CaAuCu (Imm2)

This crystal was modelled from CaAuAg (Imm2) by replacing Ag by Cu.

Structure relaxed by r2SCAN in our DFT code. Relaxed separately: the hybrid HSE06 (our DFT code), PBEsol (our DFT code) and the machine-learned potential PET-OMAD-S.

Computing times, on virtual CPUs of a shared AMD EPYC server
Method | k-points | One run
r2SCAN (our DFT code) | 9×9×9 | 2.3 min on 1 CPU
PBEsol (our DFT code) | 9×9×9 | 74 s on 1 CPU
LAK (VASP) | 9×9×9 | not given
OFR2 (VASP) | 9×9×9 | not given
HSE03 (our DFT code) | 7×7×7 | 97 s on 6 CPUs
HSE06 (our DFT code) | 7×7×7 | 2 min on 6 CPUs
PET-OMAD-S | n/a | under 1 s on 1 CPU
One run is the wall time to compute the 6-atom cell from scratch, at fixed geometry with those k-points, plus any analysis of its bands, orbitals and charges, which differs between methods.

HSE06 tends to make a metal's bands too wide and its moments too large, so a GGA is often nearer to measurement. The density of states is a broadened average over interpolated bands, and can be 20% or more from the value at the Fermi level itself.

{"space_group": "Imm2 (No. 44)", "abc_angstrom": [4.422, 7.208, 7.605], "angles": [90, 90, 90], "sites": [["Ca", "2a", 0, 0, 0.0024], ["Ca", "2b", 0.5, 0, 0.4143], ["Cu", "4d", 0, 0.1805, 0.6248], ["Au", "4d", 0, 0.2881, 0.2996]]}

Property | r2SCAN | HSE06 | PBEsol | PET-OMAD-S
Formation energy (eV/atom) | −0.506 | −0.461 | −0.453 | −0.448
Volume per atom (Å³) | 20.20 | 20.88 | 19.66 | 19.60
Bulk modulus (GPa) | n/a | 62 | 76 | 73
Density of states at E_F (states/eV per atom) | 0.35 | 0.32 | 0.36 | n/a
Shear modulus (GPa) | n/a | 25 | 27 | 25
Debye temperature from elasticity (K) | n/a | 212 | 221 | 214
Highest phonon at Γ (cm⁻¹) | 206 | 201 | 208 | 207

It has no band gap in r2SCAN. It has none in HSE03 or HSE06 either.

At 0 K, r2SCAN finds no imaginary vibration at the zone centre.